Computed properties of InB5N3As3 (Cm)

InB5N3As3 was derived from AlB5N3As3 (Cm; itself made from BN by substitution) by replacing Al by In.

How was it computed?
VASP relaxed the cell in PBEsol, with PBE PAW potentials (B, N, As, In_d), a 520 eV cutoff, Gaussian smearing of 0.1 eV. A copy was also relaxed with the machine-learned potential PET-OMAD-S.

Computing times, on virtual CPUs of a shared server
Method | k-points | One run
PBEsol (VASP) | 7×7×6 | 2.9 min on 2 CPUs
rSCAN (VASP) | 7×7×6 | 4.1 min on 4 CPUs
PET-OMAD-S | n/a | under 1 s on 1 CPU
One run is the wall time to compute the 12-atom cell from scratch, at fixed geometry with those k-points, plus any analysis of its bands, orbitals and charges, which differs between methods.

The density of states is a broadened average over interpolated bands, and can be 20% or more from the value at the Fermi level itself. The orbitals' densities at the program's own Fermi level add up to more than the PBEsol density of states. Two such values in three are over 10% too low, and some by half.

What does the calculation predict?
Method | Formation energy (eV/atom) | Volume per atom (Å³) | Bulk modulus (GPa) | Density of states within 0.4 eV of E_F (states/eV per atom)
PBEsol | −0.185 | 12.14 | n/a | 0.05
PET-OMAD-S | −0.186 | 12.13 | 135 | n/a

It has no band gap in PBEsol. The tight-binding model GFN1-xTB disagrees on the density of states within 0.4 eV of E_F, giving 0.21 states/eV per atom.

What is known of its stability?
At 0 K, PET-OMAD-S finds no imaginary vibration in a supercell of 24 atoms.

Where are the atoms?
The crystal is monoclinic (Cm). Its primitive cell in extended XYZ format, in Å:
12
Lattice="3.0153 -4.6785 0.2264 3.0153 4.6785 0.2264 -1.5812 0 5.0439" pbc="T T T"
B 0.527 -2.952 4.956
B 0.734 1.389 2.826
B 0.389 0 4.943
B 0.527 2.952 4.956
B 0.734 -1.389 2.826
N 0.78 -2.601 3.527
N 0.41 0 3.391
N 0.78 2.601 3.527
In 4.204 0 3.025
As 0.933 1.533 0.758
As 4.008 0 0.477
As 0.933 -1.533 0.758